Crystal record: Cd2Zn2P6IBr (P1)

Cd2Zn2P6IBr was built from CdZnSb3I (Cc; itself made from Cd2As3I by substitution) by replacing Sb by P, then replacing 50% of the I by Br in an ordered pattern.

Method
The geometry is from LDA (GPAW, 550 eV cutoff). Single-point runs followed with the hybrid HSE06@PBE (GPAW) and PBEsol+U (VASP; U = 7.5 eV on Zn d).

Computing times, on virtual CPUs of a shared server
Method | k-points | One run
LDA (GPAW) | 4×4×4 | 4.3 min on 2 CPUs
PBEsol+U (VASP) | 4×4×4 | not given
r2SCAN (VASP) | 4×4×4 | not given
HSE06@PBE (GPAW) | 3×3×2 | 3.1 min on 2 CPUs
One run is the wall time to compute the 12-atom cell from scratch, at fixed geometry with those k-points, plus any analysis of its bands, orbitals and charges, which differs between methods.

The HSE06@PBE k-mesh misses a band edge, which was reached by a step of 0.21 eV along the LDA bands. Spin-orbit coupling is left out of the properties listed below, though the crystal holds I. The formation energy's elemental references include the Br2 molecule, the I2 molecule and orthorhombic P. In LDA, the conduction edge lies off the points of symmetry and was only roughly located, which at times puts the electron mass 10% or more off.

Properties
Band gap (eV): LDA gives 1.18, HSE06@PBE gives 1.99, PBEsol+U gives 1.23
Formation energy (eV/atom): LDA gives −0.366
Volume per atom (Å³): LDA gives 20.57
Harmonic-mean electron mass (m_e): LDA gives 0.288, PBEsol+U gives 0.319

In LDA the gap is indirect; the valence edge is mainly P p. Local-orbital PBEsol in the program CP2K has no result, as its relaxation didn't settle in 14 steps.

Stability
At 0 K, the machine-learned potential PET-OMAD-S finds no imaginary vibration in a supercell of 48 atoms.

Structure
The crystal is triclinic (P1). Its primitive cell in fractional coordinates:
a, b, c = 5.881, 5.92, 7.254 Å; α, β, γ = 96.53°, 96.53°, 97.18°
Zn 0.8641 0.1361 0.9862
Zn 0.1361 0.842 0.4844
Cd 0.3566 0.6406 0.9158
Cd 0.645 0.3585 0.4204
P 0.6962 0.5915 0.7481
P 0.5882 0.6953 0.2498
P 0.5387 0.9558 0.4742
P 0.9542 0.5402 0.9742
P 0.8418 0.9246 0.6798
P 0.924 0.8391 0.1822
Br 0.1297 0.4097 0.4624
I 0.3936 0.135 0.9649